Relaxed structures: GaAlPSb

In GaAlPSb, one Al atom in 7 was replaced by Mg, Ge or Sn. All runs used one cell of 28 atoms, in which the atoms and the lattice relaxed.

Mg substituting for Al in GaAlPSb (R3m), 1 in 7, relaxed in PBEsol (VASP):
{"group": "R3", "cell": {"a": 10.769, "c": 20.569}, "sites": [["Al", "9b", 0.0492, 0.8072, 0.5873], ["Al", "9b", 0.1467, 0.4262, 0.9193], ["Ga", "3a", 0, 0, 0.4375], ["Ga", "9b", 0.0489, 0.8086, 0.1042], ["Ga", "9b", 0.1424, 0.4284, 0.4329], ["Mg", "3a", 0, 0, 0.911], ["P", "3a", 0, 0, 0.7928], ["P", "9b", 0.0497, 0.8104, 0.4719], ["P", "9b", 0.1435, 0.4274, 0.8041], ["Sb", "3a", 0, 0, 0.3071], ["Sb", "9b", 0.0472, 0.8113, 0.9767], ["Sb", "9b", 0.1405, 0.4248, 0.3042]]}

Ge substituting for Al in GaAlPSb (R3m), 1 in 7, relaxed in PBEsol (VASP):
{"group": "R3", "cell": {"a": 10.91, "c": 20.105}, "sites": [["Al", "9b", 0.0502, 0.8141, 0.0137], ["Al", "9b", 0.1409, 0.4294, 0.3477], ["Ga", "3a", 0, 0, 0.8647], ["Ga", "9b", 0.0469, 0.8104, 0.5327], ["Ga", "9b", 0.1421, 0.427, 0.8667], ["Ge", "3a", 0, 0, 0.3512], ["P", "3a", 0, 0, 0.2336], ["P", "9b", 0.0466, 0.8095, 0.8967], ["P", "9b", 0.1424, 0.4288, 0.2307], ["Sb", "3a", 0, 0, 0.7333], ["Sb", "9b", 0.0473, 0.8067, 0.3995], ["Sb", "9b", 0.1455, 0.4284, 0.7346]]}

Sn substituting for Al in GaAlPSb (R3m), 1 in 7, relaxed in PBEsol (VASP):
{"group": "R3", "cell": {"a": 10.97, "c": 20.209}, "sites": [["Al", "9b", 0.0468, 0.813, 0.5856], ["Al", "9b", 0.1413, 0.4319, 0.9185], ["Ga", "3a", 0, 0, 0.4365], ["Ga", "9b", 0.0478, 0.8093, 0.1056], ["Ga", "9b", 0.1411, 0.4258, 0.4365], ["P", "3a", 0, 0, 0.7983], ["P", "9b", 0.0475, 0.8103, 0.469], ["P", "9b", 0.1428, 0.4286, 0.8019], ["Sb", "3a", 0, 0, 0.3047], ["Sb", "9b", 0.0512, 0.7973, 0.9737], ["Sb", "9b", 0.1425, 0.4287, 0.305], ["Sn", "3a", 0, 0, 0.9234]]}
